Computed properties of Ru3NbVN5 (P3m1)

This crystal was derived from Ta3NbVN5 (P3m1; itself made from TaN by substitution) by replacing Ta by Ru.

VASP relaxed the cell in PBE, with PBE PAW potentials (N, V_sv, Nb_sv, Ru_pv), a 520 eV cutoff, Gaussian smearing of 0.1 eV. That geometry also served for SCAN (VASP). A copy was also relaxed with the machine-learned potential MACE-MPA-0.

Computing times, on virtual CPUs of a shared server
Method | k-points | One run
PBE (VASP) | 14×14×3 | 2.7 min on 2 CPUs
SCAN (VASP) | 14×14×3 | 3.9 min on 4 CPUs
MACE-MPA-0 | n/a | under 1 s on 1 CPU
One run is the wall time to compute the 10-atom cell from scratch, at fixed geometry with those k-points, plus any analysis of its bands, orbitals and charges, which differs between methods.

A machine-learned potential finds that this structure, once disturbed, distorts and gains at least 189 meV per atom. The density of states is a broadened average over interpolated bands, and can be 20% or more from the value at the Fermi level itself.

data_Ru3NbVN5
_symmetry_space_group_name_H-M 'P3m1'
_symmetry_Int_Tables_number 156
_cell_length_a 2.885
_cell_length_b 2.885
_cell_length_c 14.245
_cell_angle_alpha 90
_cell_angle_beta 90
_cell_angle_gamma 120
loop_
_atom_site_label
_atom_site_fract_x
_atom_site_fract_y
_atom_site_fract_z
N1 0 0 0.0042
N2 0 0 0.1896
N3 0 0 0.3808
N4 0 0 0.6092
N5 0 0 0.7892
V1 0.3333 0.6667 0.7079
Nb1 0.3333 0.6667 0.0976
Ru1 0.3333 0.6667 0.3008
Ru2 0.3333 0.6667 0.5256
Ru3 0.3333 0.6667 0.8953

At 0 K, MACE-MPA-0 finds it unstable, with imaginary vibration at the zone centre (down to 78i cm⁻¹). In PBE it is unstable against its elements.

Property | PBE | MACE-MPA-0 | SCAN
Formation energy (eV/atom) | 0.101 | −0.026 | n/a
Volume per atom (Å³) | 10.27 | 10.14 | n/a
Density of states at E_F (states/eV per atom) | 0.91 | n/a | 0.83

It has no band gap in PBE, and the states at the Fermi level are mainly Ru d.